Relaxed structures: ScAsTe

Films of ScAsTe with (010) faces were cut to different thicknesses. Each has the bulk's composition, and bare surfaces. Indices refer to the conventional cell of the ordered crystal (Pnma). The in-plane lattice was held at the bulk's, and all atoms relaxed.

ScAsTe (Pnma), relaxed in r2SCAN:
{"group": "Pnma", "cell": {"a": 7.246, "b": 3.927, "c": 9.49}, "sites": [["As", "4c", 0.1011, 0.25, 0.5411], ["Sc", "4c", 0.2368, 0.25, 0.8412], ["Te", "4c", 0.0789, 0.25, 0.1494]]}

The (010) surface of ScAsTe (Pnma), 3.9 Å film, relaxed in r2SCAN:
12
Lattice="9.4929 0 0 0 7.2462 0 0 0 14.9411" pbc="T T F"
Te 1.004 0.823 5.911
Te 3.742 4.446 5.911
As 5.447 0.534 6.667
As 8.792 4.157 6.667
Sc 3.342 2.055 7.352
Sc 1.405 5.679 7.352
Sc 8.088 1.568 7.59
Sc 6.151 5.191 7.59
As 0.701 3.089 8.274
As 4.046 6.713 8.274
Te 5.751 2.8 9.03
Te 8.489 6.423 9.03

The (010) surface of ScAsTe (Pnma), 3.9 Å film, relaxed in PBEsol:
12
Lattice="9.3195 0 0 0 7.1442 0 0 0 14.9411" pbc="T T F"
Te 0.99 0.844 5.934
Te 3.67 4.416 5.934
As 5.358 0.519 6.643
As 8.621 4.091 6.643
Sc 3.267 2.037 7.372
Sc 1.393 5.609 7.372
Sc 7.926 1.535 7.569
Sc 6.053 5.107 7.569
As 0.698 3.053 8.298
As 3.962 6.626 8.298
Te 5.65 2.728 9.007
Te 8.329 6.3 9.007

The (010) surface of ScAsTe (Pnma), 5.8 Å film, relaxed in r2SCAN:
18
Lattice="9.4929 0 0 0 7.2462 0 0 0 16.8823" pbc="T T F"
As 5.404 0.598 6.358
Te 1.386 0.736 6.402
As 8.835 4.221 6.358
Te 3.361 4.359 6.402
Sc 8.139 1.644 6.725
Sc 6.1 5.267 6.725
Sc 3.154 2.115 8.441
Te 6.123 2.802 8.441
As 0.312 3.049 8.441
Sc 1.593 5.738 8.441
Te 8.116 6.425 8.441
As 4.434 6.672 8.441
Sc 8.139 1.644 10.157
Sc 6.1 5.267 10.157
As 5.404 0.598 10.524
Te 1.386 0.736 10.481
As 8.835 4.221 10.524
Te 3.361 4.359 10.481

The (010) surface of ScAsTe (Pnma), 5.8 Å film, relaxed in PBEsol:
18
Lattice="9.3195 0 0 0 7.1442 0 0 0 16.8823" pbc="T T F"
Te 1.354 0.7 6.435
As 5.231 0.657 6.424
As 8.749 4.229 6.424
Te 3.306 4.272 6.435
Sc 7.976 1.648 6.711
Sc 6.004 5.22 6.711
Sc 3.162 2.022 8.441
Te 6.03 2.795 8.441
As 0.369 2.901 8.441
Sc 1.498 5.594 8.441
Te 7.95 6.367 8.441
As 4.291 6.473 8.441
Sc 7.976 1.648 10.172
Sc 6.004 5.22 10.172
Te 1.354 0.7 10.447
Te 3.306 4.272 10.447
As 5.231 0.657 10.458
As 8.749 4.229 10.458

The (010) surface of ScAsTe (Pnma), 7.8 Å film, relaxed in r2SCAN:
24
Lattice="9.4929 0 0 0 7.2462 0 0 0 18.8234" pbc="T T F"
As 5.357 0.534 6.166
As 8.882 4.157 6.166
Te 1.218 0.857 6.348
Te 3.529 4.48 6.348
Sc 7.758 1.64 6.864
Sc 6.481 5.263 6.864
As 0.337 2.841 7.991
As 4.41 6.464 7.991
Sc 3.552 1.932 8.06
Sc 1.194 5.555 8.06
Te 6.24 3.072 8.768
Te 8 6.695 8.768
Te 1.493 0.551 10.055
Te 3.253 4.174 10.055
As 5.083 0.782 10.833
Sc 8.299 1.692 10.764
As 9.156 4.405 10.833
Sc 5.94 5.315 10.764
Sc 3.012 1.983 11.96
Sc 1.735 5.606 11.96
Te 5.964 2.767 12.476
Te 8.275 6.39 12.476
As 0.611 3.089 12.657
As 4.136 6.712 12.657

The (010) surface of ScAsTe (Pnma), 7.8 Å film, relaxed in PBEsol:
24
Lattice="9.3195 0 0 0 7.1442 0 0 0 18.8234" pbc="T T F"
As 5.198 0.554 6.377
As 8.781 4.126 6.377
Te 1.218 0.742 6.472
Te 3.442 4.314 6.472
Sc 7.698 1.616 6.852
Sc 6.281 5.188 6.852
Sc 3.336 1.885 8.218
As 0.356 2.777 8.236
Sc 1.323 5.458 8.218
As 4.303 6.349 8.236
Te 6.086 3.016 8.686
Te 7.894 6.588 8.686
Te 1.426 0.556 10.137
Te 3.234 4.129 10.137
As 5.016 0.795 10.588
Sc 7.996 1.687 10.606
As 8.963 4.367 10.588
Sc 5.983 5.259 10.606
Sc 3.038 1.956 11.972
Sc 1.622 5.529 11.972
Te 5.877 2.831 12.352
As 0.538 3.018 12.446
Te 8.102 6.403 12.352
As 4.122 6.59 12.446

The (010) surface of ScAsTe (Pnma), 9.7 Å film, relaxed in r2SCAN:
30
Lattice="9.4929 0 0 0 7.2462 0 0 0 20.7646" pbc="T T F"
Te 1.284 0.626 6.335
Te 3.462 4.25 6.335
As 5.248 0.61 6.47
As 8.991 4.233 6.47
Sc 8.045 1.695 6.788
Sc 6.194 5.319 6.788
Sc 3.246 1.951 8.22
Sc 1.501 5.574 8.22
As 0.393 2.92 8.394
As 4.353 6.543 8.394
Te 6.157 3.034 8.508
Te 8.082 6.657 8.508
Te 1.466 0.618 10.382
As 5.113 0.749 10.382
Sc 8.021 1.751 10.382
Te 3.28 4.241 10.382
As 9.126 4.372 10.382
Sc 6.218 5.374 10.382
Te 6.157 3.034 12.256
Te 8.082 6.657 12.256
As 0.393 2.92 12.371
As 4.353 6.543 12.371
Sc 3.246 1.951 12.545
Sc 1.501 5.574 12.545
Sc 8.045 1.695 13.976
Sc 6.194 5.319 13.976
As 5.248 0.61 14.295
As 8.991 4.233 14.295
Te 1.284 0.626 14.43
Te 3.462 4.25 14.43

The (010) surface of ScAsTe (Pnma), 9.7 Å film, relaxed in PBEsol:
30
Lattice="9.3195 0 0 0 7.1442 0 0 0 20.7646" pbc="T T F"
Te 1.271 0.621 6.411
Te 3.389 4.193 6.411
As 5.121 0.635 6.52
As 8.859 4.207 6.52
Sc 7.874 1.686 6.793
Sc 6.105 5.258 6.793
Sc 3.196 1.907 8.287
Sc 1.464 5.479 8.287
As 0.402 2.825 8.425
As 4.258 6.398 8.425
Te 6.035 3.002 8.519
Te 7.945 6.574 8.519
Te 1.424 0.598 10.382
As 5.018 0.763 10.382
Sc 7.857 1.729 10.382
Te 3.236 4.17 10.382
As 8.962 4.335 10.382
Sc 6.122 5.301 10.382
Te 6.035 3.002 12.246
Te 7.945 6.574 12.246
As 0.402 2.825 12.339
As 4.258 6.398 12.339
Sc 3.196 1.907 12.478
Sc 1.464 5.479 12.478
Sc 7.874 1.686 13.971
Sc 6.105 5.258 13.971
As 5.121 0.635 14.244
As 8.859 4.207 14.244
Te 1.271 0.621 14.353
Te 3.389 4.193 14.353
